Trigonal TaNb2Mo5As8 from first principles

TaNb2Mo5As8 was modelled from TaNb2Mo5N8 (P3m1; itself made from MoN by substitution) by replacing N by As.

How was it computed?
PBEsol: plane-wave DFT (VASP), gave the structure
PET-OMAD-S: machine-learned potential, relaxed for itself

Computing times, on virtual CPUs of a shared server
Method | k-points | One run
PBEsol (VASP) | 11×11×1 | 2.8 min on 8 CPUs
r2SCAN (VASP) | 11×11×1 | 30 min on 6 CPUs
PET-OMAD-S | n/a | under 1 s on 1 CPU
One run is the wall time to compute the 16-atom cell from scratch, at fixed geometry with those k-points, plus any analysis of its bands, orbitals and charges, which differs between methods.

A machine-learned potential finds that this structure, once disturbed, distorts and gains at least 13 meV per atom. The density of states is a broadened average over interpolated bands, and can be 20% or more from the value at the Fermi level itself.

Where are the atoms?
The crystal is trigonal (P3m1). Its primitive cell in extended XYZ format, in Å:
16
Lattice="1.6582 0 2.8721 -3.3164 0 0 0 -27.3434 0" pbc="T T T"
As 0 -1.722 1.915
As -1.658 -5.07 0.957
As 0 -8.425 1.915
As -1.658 -11.94 0.957
As 0 -15.303 1.915
As -1.658 -18.835 0.957
As 0 -22.363 1.915
As -1.658 -25.717 0.957
Nb 0 -10.179 0
Nb 0 -17.061 0
Mo 0 -0.051 0
Mo 0 -3.393 0
Mo 0 -6.733 0
Mo 0 -13.621 0
Mo 0 -24.057 0
Ta 0 -20.606 0

What is known of its stability?
At 0 K, PET-OMAD-S finds it unstable, with imaginary vibration in a supercell of 64 atoms (down to 80i cm⁻¹).

What does the calculation predict?
Formation energy (eV/atom): PBEsol gives −0.390, PET-OMAD-S gives −0.344
Volume per atom (Å³): PBEsol gives 16.28, PET-OMAD-S gives 16.28
Bulk modulus (GPa): PET-OMAD-S gives 168
Density of states within 0.4 eV of E_F (states/eV per atom): PBEsol gives 0.47

It has no band gap in PBEsol, and the states at the Fermi level are mainly Mo d.